Relaxed structures: In3Ga2AlP6

One point defect at a time was put into In3Ga2AlP6: Ga vacancy (site 1 of 2); Al-on-In antisite (site 3 of 3); Ga-on-In antisite (site 3 of 3). The perfect cell has 36 atoms. Its lattice was held, and the atoms relaxed.

A neutral Ga vacancy (site 1 of 2) in In3Ga2AlP6 (P3m1), 36-atom cell, spin-polarized, relaxed in PBE (VASP):
{"group": "P31m", "cell": {"a": 7.018, "c": 19.908}, "sites": [["Al", "3c", 0, 0.6683, 0.3465], ["Ga", "2b", "1/3", "2/3", 0.5002], ["Ga", "3c", 0, 0.3273, 0.6531], ["In", "1a", 0, 0, 0.0004], ["In", "2b", "1/3", "2/3", 0.001], ["In", "3c", 0, 0.333, 0.1791], ["In", "3c", 0, 0.6661, 0.8225], ["P", "1a", 0, 0, 0.1295], ["P", "1a", 0, 0, 0.6116], ["P", "2b", "1/3", "2/3", 0.13], ["P", "2b", "1/3", "2/3", 0.6203], ["P", "3c", 0, 0.3315, 0.7743], ["P", "3c", 0, 0.3332, 0.3089], ["P", "3c", 0, 0.656, 0.4655], ["P", "3c", 0, 0.666, 0.952]]}

A neutral Al-on-In antisite (site 3 of 3) in In3Ga2AlP6 (P3m1), 36-atom cell, relaxed in PBE (VASP):
{"group": "P31m", "cell": {"a": 7.018, "c": 19.908}, "sites": [["Al", "1a", 0, 0, 0.3431], ["Al", "1a", 0, 0, 0.8225], ["Al", "2b", "1/3", "2/3", 0.343], ["Ga", "3c", 0, 0.3341, 0.5013], ["Ga", "3c", 0, 0.6696, 0.6595], ["In", "2b", "1/3", "2/3", 0.8241], ["In", "3c", 0, 0.3284, 0.9982], ["In", "3c", 0, 0.6659, 0.1761], ["P", "1a", 0, 0, 0.4635], ["P", "1a", 0, 0, 0.9438], ["P", "2b", "1/3", "2/3", 0.463], ["P", "2b", "1/3", "2/3", 0.9527], ["P", "3c", 0, 0.3319, 0.1275], ["P", "3c", 0, 0.3351, 0.6217], ["P", "3c", 0, 0.6665, 0.3065], ["P", "3c", 0, 0.6838, 0.7798]]}

A neutral Ga-on-In antisite (site 3 of 3) in In3Ga2AlP6 (P3m1), 36-atom cell, relaxed in PBE (VASP):
{"group": "P31m", "cell": {"a": 7.018, "c": 19.908}, "sites": [["Al", "1a", 0, 0, 0.3431], ["Al", "2b", "1/3", "2/3", 0.343], ["Ga", "1a", 0, 0, 0.8222], ["Ga", "3c", 0, 0.3341, 0.5013], ["Ga", "3c", 0, 0.6697, 0.6595], ["In", "2b", "1/3", "2/3", 0.8242], ["In", "3c", 0, 0.3284, 0.9982], ["In", "3c", 0, 0.666, 0.1762], ["P", "1a", 0, 0, 0.4635], ["P", "1a", 0, 0, 0.9441], ["P", "2b", "1/3", "2/3", 0.463], ["P", "2b", "1/3", "2/3", 0.9527], ["P", "3c", 0, 0.3319, 0.1275], ["P", "3c", 0, 0.3351, 0.6217], ["P", "3c", 0, 0.6665, 0.3065], ["P", "3c", 0, 0.6826, 0.7797]]}
